Computed properties of In4Si3GeO14 (R-3m)

This crystal was built from In2Ge2O7 (Fd-3m) by replacing 75% of the Ge by Si in an ordered pattern.

The DFT code relaxed the cell in PBE, with the DFT code's soft PAW datasets, plane waves to 420 eV, Gaussian smearing of 0.02 eV. That geometry also served for the hybrid r2SCAN0. A copy was also relaxed with the machine-learned potential SevenNet-0+D3(BJ).

Computing times, on virtual CPUs of a shared Intel Xeon (Granite Rapids) server
Method | k-points | One run
PBE | 4×4×4 | 51 s on 1 CPU
r2SCAN0 | 2×2×2 | 46 s on 4 CPUs
SevenNet-0+D3(BJ) | n/a | 1.2 s on 1 CPU
One run is the wall time to compute the 22-atom cell from scratch, at fixed geometry with those k-points, plus any analysis of its bands, orbitals and charges, which differs between methods.

In PBE, the valence edge lies off the points of symmetry and was only roughly located, which at times puts the hole mass 10% or more off.

data_In4Si3GeO14
_symmetry_space_group_name_H-M 'R-3m'
_symmetry_Int_Tables_number 166
_cell_length_a 6.724
_cell_length_b 6.724
_cell_length_c 17.106
_cell_angle_alpha 90
_cell_angle_beta 90
_cell_angle_gamma 120
loop_
_atom_site_label
_atom_site_fract_x
_atom_site_fract_y
_atom_site_fract_z
O1 0 0 0.1217
O2 0.0513 0.5257 0.1074
O3 0.4067 0.2034 0.0173
Si1 0 0.5 0
Ge1 0 0 0.5
In1 0 0.5 0.5
In2 0 0 0

At 0 K, PBE finds it unstable, with imaginary vibration at the zone centre (down to 33i cm⁻¹).

Property | Method and value
Band gap (eV) | PBE gives 1.59, r2SCAN0 gives 4.34
Formation energy (eV/atom) | PBE gives −1.966, SevenNet-0+D3(BJ) gives −2.138
Volume per atom (Å³) | PBE gives 10.15, SevenNet-0+D3(BJ) gives 10.01
Bulk modulus (GPa) | PBE gives 211, SevenNet-0+D3(BJ) gives 221
Harmonic-mean electron mass (m_e) | PBE gives 0.242
Harmonic-mean hole mass (m_e) | PBE gives 3.30

In PBE the gap is indirect; the valence edge is mainly O p; the conduction edge is mainly In s and O s.